Relaxed structures: La2MnCo3As4

In La2MnCo3As4, every Co atom was replaced by Fe, Ru or Ir. Each began in the structure of La2MnCo3As4, and the atoms and the lattice relaxed within its symmetry.

La2MnCo3As4 (P-4m2), spin-polarized, relaxed in r2SCAN (GPAW):
{"group": "P-4m2", "cell": {"a": 4.214, "c": 9.864}, "sites": [["As", "1c", 0.5, 0.5, 0.5], ["As", "1d", 0, 0, 0.5], ["As", "2g", 0, 0.5, 0.8539], ["Co", "1b", 0.5, 0.5, 0], ["Co", "2g", 0, 0.5, 0.6071], ["La", "2g", 0, 0.5, 0.2643], ["Mn", "1a", 0, 0, 0]]}

La2MnCo3As4 (P-4m2), spin-polarized, relaxed in PBEsol (VASP):
{"group": "P-4m2", "cell": {"a": 4.143, "c": 9.622}, "sites": [["As", "1c", 0.5, 0.5, 0.5], ["As", "1d", 0, 0, 0.5], ["As", "2g", 0, 0.5, 0.8612], ["Co", "1b", 0.5, 0.5, 0], ["Co", "2g", 0, 0.5, 0.6126], ["La", "2g", 0, 0.5, 0.258], ["Mn", "1a", 0, 0, 0]]}

La2MnFe3As4 (P-4m2), spin-polarized, not the ground state, relaxed in PBEsol (VASP):
{"group": "P-4m2", "cell": {"a": 4.148, "c": 9.783}, "sites": [["As", "1c", 0.5, 0.5, 0.5], ["As", "1d", 0, 0, 0.5], ["As", "2g", 0, 0.5, 0.856], ["Fe", "1b", 0.5, 0.5, 0], ["Fe", "2g", 0, 0.5, 0.6135], ["La", "2g", 0, 0.5, 0.2631], ["Mn", "1a", 0, 0, 0]]}

La2MnRu3As4 (P-4m2), spin-polarized, relaxed in PBEsol (VASP):
{"group": "P-4m2", "cell": {"a": 4.253, "c": 9.986}, "sites": [["As", "1c", 0.5, 0.5, 0.5], ["As", "1d", 0, 0, 0.5], ["As", "2g", 0, 0.5, 0.8656], ["La", "2g", 0, 0.5, 0.2588], ["Mn", "1a", 0, 0, 0], ["Ru", "1b", 0.5, 0.5, 0], ["Ru", "2g", 0, 0.5, 0.619]]}

La2MnIr3As4 (P-4m2), spin-polarized, relaxed in PBEsol (VASP):
{"group": "P-4m2", "cell": {"a": 4.303, "c": 9.955}, "sites": [["As", "1c", 0.5, 0.5, 0.5], ["As", "1d", 0, 0, 0.5], ["As", "2g", 0, 0.5, 0.8663], ["Ir", "1b", 0.5, 0.5, 0], ["Ir", "2g", 0, 0.5, 0.6179], ["La", "2g", 0, 0.5, 0.2561], ["Mn", "1a", 0, 0, 0]]}

La2MnRu3As4 (P-4m2), held on the lattice of La2MnCo3As4, spin-polarized, relaxed in r2SCAN (VASP):
{"group": "P-4m2", "cell": {"a": 4.21, "c": 9.912}, "sites": [["As", "1c", 0.5, 0.5, 0.5], ["As", "1d", 0, 0, 0.5], ["As", "2g", 0, 0.5, 0.8617], ["La", "2g", 0, 0.5, 0.2595], ["Mn", "1a", 0, 0, 0], ["Ru", "1b", 0.5, 0.5, 0], ["Ru", "2g", 0, 0.5, 0.6176]]}

La2MnRu3As4 (P-4m2), held on the lattice of La2MnCo3As4, spin-polarized, relaxed in PBEsol (VASP):
{"group": "P-4m2", "cell": {"a": 4.143, "c": 9.622}, "sites": [["As", "1c", 0.5, 0.5, 0.5], ["As", "1d", 0, 0, 0.5], ["As", "2g", 0, 0.5, 0.8702], ["La", "2g", 0, 0.5, 0.2544], ["Mn", "1a", 0, 0, 0], ["Ru", "1b", 0.5, 0.5, 0], ["Ru", "2g", 0, 0.5, 0.6229]]}
